Crystal record: MnNi2V3O9 (Cmc21)

The starting structure is that of InMnO3 (Cmc21), with the Mn on one of its sites replaced by Ni, and In replaced by V.

Method
VASP relaxed the atoms and the lattice in PBE+U, with PBE PAW potentials (O, V_pv, Mn_pv, Ni_pv), a 520 eV cutoff, Gaussian smearing of 0.05 eV, U = 3.25 eV on V d, U = 3.9 eV on Mn d, U = 6.2 eV on Ni d and 5×5×2 k-points along the computed cell's own vectors. r2SCAN was run once at that geometry, with no U, from the same starting spins. The spins are collinear and spin–orbit coupling is left out, so no moment has an orbital part. An atom's moment is the part within a sphere round it, so the atoms' moments needn't add up to the cell's. In a test, such moments on V to Ni lay typically 0.2 to 0.4 μB from measured ordered moments. In a test, a search of spin orders like the one below ended with antiparallel spins for three in four known antiferromagnets, and with parallel ones for seven in eight ferromagnets.

Computing times, on virtual CPUs of a shared server
Method | k-points | Work | Runs | Total CPU time
PBE+U (VASP) | 5×5×2 | 1 cell of 30 atoms, relaxed | 24 | 77 h
r2SCAN (VASP) | 5×5×2 | 1 cell of 30 atoms, fixed geometry | 1 | 2.4 h
A total includes any relaxation, mostly from another method's geometry, and further runs for band edges, spin states, other properties or references, whose cells and meshes can differ.

In a metal, r2SCAN tends to overstate moments. The PBE+U formation energy is against the pure elements, each relaxed by the same method but with no U on V, Mn or Ni. It includes the fitted corrections of Wang et al. (2021) that the Materials Project uses: −0.687 eV for each O, −1.700 eV for each V, −1.668 eV for each Mn and −2.541 eV for each Ni. In a test on known compounds, such values lay typically 0.05 eV per atom from measured enthalpies, and over 0.18 in one case of ten. It doesn't show whether the crystal is stable against other compounds.

Results
Net spin moment of the 30-atom cell: PBE+U gives 24.00 μB, r2SCAN gives 23.99 μB
Formation energy: PBE+U gives −1.977 eV/atom
Volume: PBE+U gives 10.57 Å³ per atom

In PBE+U the state given has parallel spins, and no gap or one of under 0.1 eV. Its spins started with sizes of 3 μB on V, 5 μB on Mn and 1 μB on Ni. The crystal was first relaxed from a start with parallel spins, and two other patterns of signs were then tried at that geometry. The first state is the one given. The nearest other had antiparallel spins that cancel, and lay within 1 meV per atom of Mn, Ni or V of it, above or below. So small a difference leaves the true order open. The relaxation kept the symmetry of the atoms and their starting spins. Any distortions of under 0.02 Å were then averaged out.

Structure
The crystal is orthorhombic, Cmc21 (No. 36), with a = 9.682 Å, b = 5.926 Å, c = 11.059 Å. These and the sites are of the conventional cell, and the computed one has 30 atoms.

Element | Site | Position | Spin moment in PBE+U (μB) | Spin moment in r2SCAN (μB)
O | 4a | 0, 0.5330, 0.4297 | −0.01 | 0.02
O | 8b | 0.1747, 0.0115, 0.5380 | 0.04 | 0.12
O | 4a | 0, 0.2204, 0.1553 | −0.08 | −0.06
O | 8b | 0.3630, 0.1437, 0.1759 | −0.03 | −0.02
O | 4a | 0, 0.0563, 0.8236 | −0.10 | −0.06
O | 8b | 0.1874, 0.3053, 0.3132 | −0.03 | 0.00
V | 4a | 0, 0.4768, 0.2595 | 1.11 | 1.11
V | 8b | 0.1728, 0.0024, 0.2234 | 1.63 | 1.60
Mn | 4a | 0, 0.1501, 0.9871 | 3.88 | 3.75
Ni | 8b | 0.1608, 0.3334, 0.4926 | 1.77 | 1.63